Relaxed structures: Ti3Mo4RuN8

One point defect at a time was put into Ti3Mo4RuN8: N vacancy (site 5 of 8); O interstitial. The perfect cell has 32 atoms. Its lattice was held, and the atoms relaxed.

A neutral N vacancy (site 5 of 8) in Ti3Mo4RuN8 (Cm), 32-atom cell, relaxed in r2SCAN:
31
Lattice="-1.0474 2.8731 4.8157 -1.0474 -2.8731 4.8157 10.3015 1.4365 4.7404" pbc="T T T"
N 0.699 -0.008 3.511
N 3.32 0.016 4.141
Ti -1.01 0.007 4.818
Ti -1.007 2.865 4.821
Ti 1.622 -0.023 5.387
N 5.893 1.436 5.494
N 0.15 -1.436 5.881
N 0.184 1.435 5.884
Ti 4.357 -0.062 5.956
N 8.564 1.438 6.033
N 2.868 -1.436 6.46
Mo 7.043 0.004 6.579
Mo 7.039 2.87 6.578
Mo -1.56 1.43 7.202
Mo 1.153 -1.437 7.806
Mo 1.178 1.437 7.814
N 5.377 0.019 7.869
N 5.378 2.855 7.87
N -0.346 0.008 8.331
Ru 3.858 -1.437 8.369
Ru 3.837 1.437 8.395
N 8.042 -0.002 8.476
N 8.04 2.875 8.48
Mo 6.548 -1.435 8.966
N 2.273 -0.016 8.956
Mo 6.549 1.435 8.971
Ti 0.577 0.021 10.204
N 4.836 1.437 10.35
Ti 3.309 0.063 10.773
N 7.504 1.436 10.854
Mo 8.729 0.007 11.954

A neutral N vacancy (site 5 of 8) in Ti3Mo4RuN8 (Cm), 32-atom cell, relaxed in PBEsol:
31
Lattice="-1.0386 2.849 4.7822 -1.0386 -2.849 4.7822 10.2654 1.4245 4.7184" pbc="T T T"
N 0.701 -0.009 3.483
N 3.306 0.006 4.103
Ti -1.001 0.005 4.783
Ti -0.998 2.844 4.785
Ti 1.627 -0.018 5.353
N 5.875 1.424 5.463
N 0.156 -1.424 5.848
Ti 4.345 -0.054 5.922
N 0.187 1.423 5.85
N 8.54 1.425 6.003
N 2.85 -1.424 6.422
Mo 7.02 0.006 6.541
Mo 7.017 2.843 6.54
Mo -1.548 1.419 7.154
Mo 1.156 -1.425 7.746
N 5.364 0.019 7.826
Mo 1.177 1.424 7.753
N 5.364 2.83 7.826
Ru 3.844 -1.425 8.315
N -0.336 0.008 8.269
N 8.019 -0.002 8.422
Ru 3.833 1.425 8.365
N 8.017 2.851 8.425
Mo 6.532 -1.423 8.914
N 2.267 -0.006 8.885
Mo 6.534 1.424 8.921
Ti 0.59 0.017 10.137
N 4.832 1.425 10.289
Ti 3.306 0.056 10.704
N 7.491 1.424 10.793
Mo 8.707 0.005 11.879

A neutral O interstitial in Ti3Mo4RuN8 (Cm), 32-atom cell, relaxed in r2SCAN:
33
Lattice="-1.0474 2.8731 4.8157 -1.0474 -2.8731 4.8157 10.3015 1.4365 4.7404" pbc="T T T"
Mo 2.254 1.435 3.082
N 0.683 0.012 3.558
Ru 4.866 1.439 3.644
N 3.315 -0.027 4.163
Mo 7.513 1.45 4.213
Ti 1.721 0.05 5.451
Ti 1.72 2.822 5.451
N 5.833 1.435 5.559
O -0.706 -1.436 5.737
N 0.129 1.436 5.912
N 0.618 -1.437 6.007
Ti 4.318 -0.003 5.976
N 8.471 1.421 6.093
N 2.921 -1.437 6.527
N 2.88 1.437 6.536
Mo 6.983 0.002 6.621
Mo 6.967 2.872 6.616
Mo 9.743 0 7.174
Mo 9.596 2.874 7.371
Mo 1.131 1.437 7.826
N 5.332 0.004 7.912
N 5.326 2.869 7.914
N -0.365 -0.013 8.373
N 7.945 0.001 8.475
Ru 3.802 1.435 8.468
N 7.896 2.873 8.549
N 2.267 0.027 8.975
Mo 6.463 1.424 9.028
Ti 9.193 1.583 9.458
Ti 9.196 4.162 9.457
N 4.783 1.439 10.382
Ti 3.267 0.003 10.78
N 7.423 1.452 10.909

A neutral O interstitial in Ti3Mo4RuN8 (Cm), 32-atom cell, relaxed in PBEsol:
33
Lattice="-1.0386 2.849 4.7822 -1.0386 -2.849 4.7822 10.2654 1.4245 4.7184" pbc="T T T"
Mo 2.242 1.423 3.061
N 0.678 0.013 3.534
Ru 4.85 1.426 3.617
N 3.299 -0.03 4.133
Mo 7.493 1.439 4.19
Ti 1.722 0.05 5.419
Ti 1.72 2.798 5.418
N 5.821 1.423 5.521
O -0.694 -1.424 5.7
N 0.132 1.424 5.878
Ti 4.304 2.852 5.941
N 0.62 -1.425 5.965
Ti 4.307 -0.002 5.95
N 8.454 1.411 6.06
N 2.894 -1.425 6.487
N 2.861 1.425 6.504
Mo 6.962 0.002 6.579
Mo 6.947 2.848 6.575
Mo 9.713 0 7.13
Mo 9.564 2.849 7.314
Mo 1.13 1.425 7.776
N 5.324 0.004 7.866
N 5.319 2.845 7.868
N -0.361 -0.013 8.316
N 7.932 0.001 8.42
Ru 3.794 1.423 8.41
N 7.881 2.848 8.489
N 2.261 0.029 8.912
Mo 6.452 1.411 8.972
Ti 9.161 1.571 9.416
Ti 9.163 4.126 9.416
N 4.781 1.427 10.314
N 7.415 1.438 10.843
